Relaxed structures from a DFT study of As on Zr's site in ZrO2 (P21/c)

They can include metastable forms and reference structures, such as a clean host or a free molecule. Learned potentials proposed many of the starting structures, and made any amorphous part.

A periodic cell (AsO48Zr23, charge -1), relaxed in DD-RSH-CAM:
72
Lattice="6.0144 -5.2253 -5.2696 6.0144 5.2253 -5.2696 3.4302 0 10.5104" pbc="T T T"
O 8.49 0.851 -7.107
Zr 10.242 -0.226 -6.833
Zr 7.314 -2.853 -6.394
Zr 7.312 2.406 -6.381
O 9.027 -1.722 -6.009
O 10.922 1.263 -5.339
O 6.127 3.788 -5.328
O 6.237 -1.307 -5.127
O 11.386 -1.269 -5.12
O 8.157 -3.567 -4.475
O 8.098 1.746 -4.465
Zr 9.855 -2.358 -4.174
Zr 9.826 2.789 -4.2
Zr 6.906 0.202 -3.761
Zr 12.077 0.216 -3.738
O 8.627 -0.914 -3.421
O 5.364 1.287 -2.799
O 10.507 1.338 -2.77
O 5.202 -3.768 -2.6
O 5.842 -1.314 -2.512
O 10.938 -1.334 -2.509
O 5.65 3.744 -2.429
O 7.754 -4.273 -1.965
O 2.542 0.895 -1.861
O 7.696 0.911 -1.875
O 12.85 0.926 -1.911
Zr 4.238 -0.238 -1.559
Zr 9.369 -0.231 -1.538
Zr 14.573 -0.231 -1.544
Zr 6.42 -2.826 -1.12
Zr 6.472 2.372 -1.137
O 3.046 -1.73 -0.787
O 8.168 -1.712 -0.803
O 8.195 3.547 -0.827
O 4.941 1.255 -0.153
O 10.08 1.267 -0.155
O 5.373 -1.297 0.11
O 10.479 -1.28 0.127
O 7.28 -3.581 0.696
O 7.267 1.697 0.757
O 12.405 1.681 0.751
Zr 8.943 -2.406 1.068
Zr 8.958 2.837 1.074
Zr 6.071 0.227 1.506
Zr 11.202 0.216 1.52
As 1.326 0.317 1.653
O 7.735 -0.943 1.835
O 12.874 -0.916 1.833
O 2.742 -0.776 1.817
O 7.753 4.288 1.848
O 9.69 -3.902 2.412
O 4.53 1.35 2.479
O 9.625 1.348 2.465
O 10.114 3.885 2.679
O 4.949 -1.358 2.758
O 10.052 -1.364 2.75
O 6.84 0.919 3.375
Zr 8.514 -0.25 3.735
Zr 3.472 -0.238 3.767
Zr 5.652 2.406 4.149
Zr 5.65 -2.861 4.15
O 7.289 -1.673 4.486
O 7.222 3.606 4.492
O 9.118 -3.836 4.941
O 9.227 1.198 5.104
O 4.091 1.26 5.095
O 4.515 -1.275 5.367
O 6.424 1.692 6.005
Zr 8.12 2.872 6.338
Zr 8.138 -2.47 6.355
Zr 5.243 0.21 6.765
O 6.919 -0.94 7.101

A periodic cell (AsO48Zr23, net moment 1 μB), relaxed in DD-RSH-CAM:
72
Lattice="6.0144 -5.2253 -5.2696 6.0144 5.2253 -5.2696 3.4302 0 10.5104" pbc="T T T"
O 8.538 0.895 -7.127
Zr 10.231 -0.264 -6.819
Zr 7.322 2.417 -6.379
O 9.019 -1.742 -5.989
O 10.916 1.286 -5.407
O 6.185 3.893 -5.237
O 6.226 -1.273 -5.141
O 11.363 -1.268 -5.112
O 8.11 1.723 -4.478
O 8.046 -3.596 -4.434
Zr 9.858 -2.364 -4.156
Zr 9.82 2.776 -4.219
Zr 6.909 0.207 -3.757
Zr 12.092 0.213 -3.749
O 8.611 -0.942 -3.413
O 5.372 1.292 -2.794
O 10.513 1.321 -2.798
O 5.412 -3.879 -2.742
O 10.941 -1.35 -2.512
O 5.807 -1.344 -2.514
O 5.695 3.772 -2.43
O 7.75 -4.302 -1.921
O 2.533 0.901 -1.854
O 7.699 0.903 -1.876
O 12.844 0.916 -1.909
Zr 4.226 -0.227 -1.561
Zr 9.38 -0.231 -1.545
Zr 14.576 -0.219 -1.537
Zr 6.434 -2.791 -1.107
Zr 6.486 2.365 -1.132
O 3.045 -1.72 -0.782
O 8.177 -1.721 -0.806
O 8.196 3.539 -0.809
O 10.091 1.267 -0.163
O 4.93 1.262 -0.147
O 5.375 -1.291 0.109
O 10.488 -1.279 0.12
O 7.276 -3.57 0.701
O 12.422 1.675 0.739
O 7.262 1.696 0.761
Zr 8.946 -2.398 1.071
Zr 8.955 2.836 1.086
Zr 6.065 0.231 1.501
Zr 11.209 0.224 1.513
As 1.284 0.354 1.747
O 7.731 -0.94 1.836
O 2.605 -0.806 1.83
O 7.754 4.291 1.849
O 12.876 -0.931 1.854
O 9.69 -3.893 2.411
O 4.5 1.33 2.474
O 9.64 1.34 2.466
O 4.887 -1.368 2.734
O 10.054 -1.354 2.747
O 10.1 3.881 2.707
O 6.825 0.917 3.372
Zr 8.51 -0.229 3.726
Zr 3.48 -0.251 3.79
Zr 5.65 -2.867 4.144
Zr 10.721 -2.846 4.089
Zr 5.659 2.405 4.158
O 7.28 -1.662 4.478
O 7.278 3.58 4.49
O 9.108 -3.816 4.929
O 9.23 1.249 5.098
O 4.096 1.256 5.096
O 4.517 -1.28 5.376
O 6.428 1.698 6.009
Zr 8.137 -2.451 6.317
Zr 8.141 2.88 6.344
Zr 5.249 0.218 6.765
O 6.911 -0.938 7.102

A periodic cell (AsO48Zr23, charge +1), relaxed in HSE06:
72
Lattice="6.0144 -5.2253 -5.2696 6.0144 5.2253 -5.2696 3.4302 0 10.5104" pbc="T T T"
O 8.602 0.925 -7.151
Zr 10.239 -0.326 -6.769
Zr 7.419 2.354 -6.421
O 9.009 -1.744 -5.964
O 10.946 1.273 -5.499
O 6.215 -1.174 -5.162
O 11.345 -1.299 -5.081
O 6.287 4.418 -4.816
O 7.937 -3.681 -4.464
O 8.146 1.692 -4.498
Zr 9.813 2.829 -4.199
Zr 9.827 -2.413 -4.123
Zr 4.714 2.882 -4.095
Zr 6.928 0.228 -3.753
Zr 12.075 0.219 -3.776
O 8.599 -0.969 -3.404
O 5.598 -4.066 -3.01
O 5.369 1.269 -2.778
O 10.494 1.329 -2.829
O 5.777 -1.434 -2.525
O 10.968 -1.356 -2.506
O 5.728 3.762 -2.381
O 7.683 -4.395 -1.943
O 2.55 0.917 -1.857
O 7.701 0.883 -1.855
O 12.807 0.93 -1.909
Zr 4.24 -0.234 -1.555
Zr 9.408 -0.228 -1.547
Zr 14.543 -0.114 -1.538
Zr 6.501 -2.831 -1.139
Zr 6.508 2.345 -1.082
O 3.039 -1.695 -0.76
O 8.204 -1.737 -0.814
O 8.193 3.522 -0.768
O 10.085 1.269 -0.164
O 4.916 1.25 -0.121
O 5.392 -1.297 0.114
O 10.536 -1.272 0.105
O 7.289 -3.567 0.706
O 12.435 1.675 0.733
O 7.263 1.694 0.803
Zr 8.963 -2.393 1.071
Zr 8.948 2.852 1.132
Zr 6.052 0.217 1.514
Zr 11.217 0.217 1.485
As 1.101 0.259 1.659
O 7.737 -0.934 1.847
O 12.866 -0.965 1.893
O 2.496 -0.862 1.859
O 7.756 4.328 1.858
O 9.688 -3.902 2.39
O 4.478 1.323 2.493
O 9.675 1.323 2.466
O 4.857 -1.345 2.739
O 10.075 -1.343 2.726
O 10.073 3.881 2.845
O 6.841 0.947 3.386
Zr 8.523 -0.192 3.716
Zr 3.424 -0.234 3.787
Zr 5.618 -2.833 4.149
Zr 10.735 -2.843 4.064
Zr 5.691 2.42 4.169
O 7.245 -1.604 4.484
O 7.443 3.572 4.534
O 9.036 -3.663 4.821
O 4.118 1.276 5.087
O 9.253 1.405 5.104
O 4.503 -1.28 5.423
O 6.446 1.727 6.041
Zr 8.131 -2.412 6.268
Zr 5.256 0.226 6.763
O 6.893 -0.945 7.112

A periodic cell (AsO48Zr23, charge +1), relaxed in DD-RSH-CAM:
72
Lattice="6.0144 -5.2253 -5.2696 6.0144 5.2253 -5.2696 3.4302 0 10.5104" pbc="T T T"
O 8.613 0.928 -7.171
Zr 10.231 -0.333 -6.757
Zr 7.426 2.34 -6.433
O 8.998 -1.737 -5.943
O 10.967 1.265 -5.511
O 6.193 -1.164 -5.151
O 11.332 -1.298 -5.064
O 6.264 4.436 -4.779
O 7.944 -3.698 -4.479
O 8.162 1.673 -4.519
Zr 9.802 2.838 -4.195
Zr 9.829 -2.408 -4.117
Zr 4.711 2.887 -4.093
Zr 6.936 0.23 -3.757
Zr 12.08 0.227 -3.775
O 8.591 -0.983 -3.387
O 5.618 -4.058 -3.02
O 5.387 1.267 -2.792
O 10.508 1.332 -2.845
O 5.763 -1.436 -2.511
O 10.952 -1.354 -2.491
O 5.696 3.742 -2.357
O 7.693 -4.375 -1.963
O 2.561 0.927 -1.876
O 7.715 0.894 -1.874
O 12.816 0.944 -1.924
Zr 4.236 -0.24 -1.557
Zr 9.404 -0.23 -1.545
Zr 14.539 -0.114 -1.536
Zr 6.503 -2.831 -1.137
Zr 6.514 2.334 -1.083
O 8.193 -1.721 -0.793
O 8.184 3.532 -0.751
O 3.033 -1.687 -0.749
O 10.104 1.268 -0.182
O 4.934 1.247 -0.135
O 5.376 -1.302 0.13
O 10.525 -1.277 0.119
O 7.3 -3.576 0.695
O 12.449 1.664 0.718
O 7.276 1.678 0.787
Zr 8.959 -2.391 1.075
Zr 8.942 2.857 1.136
Zr 6.056 0.222 1.51
Zr 11.227 0.217 1.478
As 1.102 0.273 1.66
O 12.854 -0.985 1.915
O 2.473 -0.865 1.87
O 7.727 -0.945 1.865
O 7.748 4.319 1.875
O 9.703 -3.909 2.375
O 9.694 1.316 2.449
O 4.492 1.319 2.474
O 10.061 -1.349 2.737
O 4.833 -1.345 2.754
O 10.051 3.869 2.865
O 6.851 0.964 3.368
Zr 8.515 -0.197 3.712
Zr 3.413 -0.233 3.786
Zr 5.621 -2.835 4.149
Zr 10.743 -2.848 4.055
Zr 5.696 2.42 4.17
O 7.231 -1.589 4.497
O 7.433 3.591 4.555
O 9.046 -3.649 4.802
O 4.133 1.278 5.072
O 9.269 1.416 5.09
O 4.488 -1.279 5.436
O 6.457 1.715 6.021
Zr 8.133 -2.41 6.263
Zr 5.266 0.231 6.754
O 6.887 -0.953 7.124
